Monoclinic Ag2FeO2F from first principles

The starting structure is that of Li2NiO2F (C2/m), with Ni replaced by Fe, and Li replaced by Ag.

Method
VASP relaxed the atoms and the lattice in PBE+U, with PBE PAW potentials (O, F, Fe_pv, Ag), a 520 eV cutoff, Gaussian smearing of 0.05 eV, U = 5.3 eV on Fe d and 8×4×1 k-points along the computed cell's own vectors. r2SCAN was run once at that geometry, with no U, from the same starting spins. The spins are collinear and spin–orbit coupling is left out, so no moment has an orbital part. An atom's moment is the part within a sphere round it, so the atoms' moments needn't add up to the cell's. In a test, such moments on V to Ni lay typically 0.2 to 0.4 μB from measured ordered moments. In a test, a search of spin orders like the one below ended with antiparallel spins for three in four known antiferromagnets, and with parallel ones for seven in eight ferromagnets.

Computing times, on virtual CPUs of a shared server
Method | k-points | Work | Runs | Total CPU time
PBE+U (VASP) | 8×4×1 | 1 cell of 24 atoms, relaxed | 20 | 8.4 h
r2SCAN (VASP) | 8×4×1 | 1 cell of 24 atoms, fixed geometry | 1 | 4.2 h
A total includes any relaxation, mostly from another method's geometry, and further runs for band edges, spin states, other properties or references, whose cells and meshes can differ.

A machine-learned potential finds that the relaxed structure, once disturbed, distorts and gains about 74 meV per atom or more. The atoms moved far, or the cell changed much in shape, as it relaxed. So its bonds may not be those of the starting structure. In a metal, r2SCAN tends to overstate moments. The PBE+U formation energy is against the pure elements, each relaxed by the same method but with no U on Fe. It includes the fitted corrections of Wang et al. (2021) that the Materials Project uses: −0.687 eV for each O, −0.462 eV for each F and −2.256 eV for each Fe. In a test on known compounds, such values lay typically 0.05 eV per atom from measured enthalpies, and over 0.18 in one case of ten. It doesn't show whether the crystal is stable against other compounds.

Structure
The crystal is monoclinic (C2/m). Its 24-atom cell in fractional coordinates:
a, b, c = 3.035, 5.385, 19.089 Å; α, β, γ = 82.22°, 90°, 90°
O 0 0.2861 0.2124
O 0 0.7139 0.7876
O 0 0.0014 0.8982
O 0 0.9986 0.1018
O 0.5 0.7861 0.2124
O 0.5 0.2139 0.7876
O 0.5 0.5014 0.8982
O 0.5 0.4986 0.1018
F 0 0.3769 0.407
F 0 0.6231 0.593
F 0.5 0.8769 0.407
F 0.5 0.1231 0.593
Fe 0 0.6421 0.1575
Fe 0 0.3579 0.8425
Fe 0.5 0.1421 0.1575
Fe 0.5 0.8579 0.8425
Ag 0 0.5 0
Ag 0 0 0.5
Ag 0 0.2525 0.685
Ag 0 0.7475 0.315
Ag 0.5 0 0
Ag 0.5 0.5 0.5
Ag 0.5 0.7525 0.685
Ag 0.5 0.2475 0.315

Spin moments in μB, in the same order of atoms:
PBE+U: −0.08 −0.08 −0.07 −0.07 0.08 0.08 0.07 0.07 0.00 0.00 0.00 0.00 4.26 4.26 −4.26 −4.26 0.02 0.00 0.01 0.01 −0.02 0.00 −0.01 −0.01
r2SCAN: −0.10 −0.10 −0.09 −0.09 0.10 0.10 0.09 0.09 0.00 0.00 0.00 0.00 4.06 4.06 −4.06 −4.06 0.02 0.00 0.01 0.01 −0.02 0.00 −0.01 −0.01

Results
Property | Method and value
Net spin moment of the 24-atom cell | PBE+U gives 0.00 μB, r2SCAN gives 0.00 μB
Formation energy | PBE+U gives −1.138 eV/atom
Volume | PBE+U gives 12.88 Å³ per atom

In PBE+U the state given has antiparallel spins that cancel, and no gap or one of under 0.1 eV. Its spins started with sizes of 5 μB on Fe. The cell was doubled to hold this order. The crystal was first relaxed from a start with parallel spins, and two other patterns of signs were then tried at that geometry. The lower lay 16 meV per atom of Fe below the first state, so it was relaxed in its turn and is the one given. The first had parallel spins, with a net moment of 19.95 μB for this cell. An order that wasn't tried may lie lower. The relaxation kept the symmetry of the atoms and their starting spins. Any distortions of under 0.02 Å were then averaged out.